Relaxed structures: Cl

Hydrostatic pressure was applied to Cl. The atoms and the lattice relaxed at each pressure.

Cl (Cmce), relaxed in LDA (GPAW) (doubtful: it relaxed to a cell whose proportions differ from the given one's by over 8%):
{"group": "Cmce", "cell": {"a": 6.089, "b": 3.693, "c": 7.765}, "sites": [["Cl", "8f", 0, 0.1397, 0.886]]}

Cl (Cmce), relaxed in vdW-DF-cx (SIESTA):
{"group": "Cmce", "cell": {"a": 6.272, "b": 3.967, "c": 7.94}, "sites": [["Cl", "8f", 0, 0.1358, 0.8879]]}

Cl (Cmce), at 1.5 GPa, relaxed in LDA (GPAW) (doubtful: it relaxed to a cell whose proportions differ from the given one's by over 8%):
{"group": "Cmce", "cell": {"a": 5.877, "b": 3.638, "c": 7.69}, "sites": [["Cl", "8f", 0, 0.1435, 0.8853]]}

Cl (Cmce), at 1.5 GPa, relaxed in vdW-DF-cx (SIESTA):
{"group": "Cmce", "cell": {"a": 5.982, "b": 3.84, "c": 7.834}, "sites": [["Cl", "8f", 0, 0.1415, 0.8864]]}

Cl (Cmce), at 3 GPa, relaxed in LDA (GPAW):
{"group": "Cmce", "cell": {"a": 5.739, "b": 3.595, "c": 7.633}, "sites": [["Cl", "8f", 0, 0.1465, 0.8848]]}

Cl (Cmce), at 3 GPa, relaxed in vdW-DF-cx (SIESTA):
{"group": "Cmce", "cell": {"a": 5.821, "b": 3.764, "c": 7.763}, "sites": [["Cl", "8f", 0, 0.1453, 0.8854]]}

Cl (Cmce), at 6 GPa, relaxed in LDA (GPAW):
{"group": "Cmce", "cell": {"a": 5.552, "b": 3.524, "c": 7.546}, "sites": [["Cl", "8f", 0, 0.1511, 0.8839]]}

Cl (Cmce), at 6 GPa, relaxed in vdW-DF-cx (SIESTA):
{"group": "Cmce", "cell": {"a": 5.626, "b": 3.655, "c": 7.666}, "sites": [["Cl", "8f", 0, 0.1507, 0.8841]]}
